Relaxed structures: ZnGeN2

Biaxial strain was applied to ZnGeN2 in the (010) plane. Positive strain is tensile. The atoms and the rest of the lattice relaxed, so that the only stress is the imposed one.

ZnGeN2 (Pna21), -2.4% biaxial strain in the (010) plane, relaxed in PBE (VASP):
{"group": "Pna2_1", "cell": {"a": 5.378, "b": 6.611, "c": 5.123}, "sites": [["Ge", "4a", 0.0768, 0.1253, 0.9988], ["N", "4a", 0.0623, 0.1095, 0.3617], ["N", "4a", 0.0923, 0.6407, 0.3931], ["Zn", "4a", 0.0813, 0.6247, 0.9974]]}

ZnGeN2 (Pna21), -1.2% biaxial strain in the (010) plane, relaxed in PBE (VASP):
{"group": "Pna2_1", "cell": {"a": 5.444, "b": 6.55, "c": 5.186}, "sites": [["Ge", "4a", 0.0766, 0.1254, 0.9996], ["N", "4a", 0.0643, 0.1098, 0.3602], ["N", "4a", 0.0954, 0.6405, 0.3926], ["Zn", "4a", 0.0829, 0.6247, 0.9986]]}

ZnGeN2 (Pna21), +1.2% biaxial strain in the (010) plane, relaxed in PBE (VASP):
{"group": "Pna2_1", "cell": {"a": 5.577, "b": 6.447, "c": 5.312}, "sites": [["Ge", "4a", 0.0762, 0.1255, 0.0007], ["N", "4a", 0.0672, 0.1104, 0.3577], ["N", "4a", 0.1006, 0.6399, 0.3923], ["Zn", "4a", 0.0856, 0.6247, 0.0003]]}

ZnGeN2 (Pna21), +2.4% biaxial strain in the (010) plane, relaxed in PBE (VASP):
{"group": "Pna2_1", "cell": {"a": 5.643, "b": 6.404, "c": 5.375}, "sites": [["Ge", "4a", 0.0758, 0.1256, 0.0012], ["N", "4a", 0.0681, 0.1107, 0.3566], ["N", "4a", 0.1028, 0.6396, 0.3925], ["Zn", "4a", 0.0868, 0.6247, 0.0008]]}

ZnGeN2 (Pna21), +2.4% biaxial strain in the (010) plane, other dimensions held, relaxed in PBE (VASP):
{"group": "Pna2_1", "cell": {"a": 5.643, "b": 6.496, "c": 5.375}, "sites": [["Ge", "4a", 0.0756, 0.1256, 0.0008], ["N", "4a", 0.0668, 0.11, 0.357], ["N", "4a", 0.1018, 0.6403, 0.3932], ["Zn", "4a", 0.0862, 0.6248, 0]]}
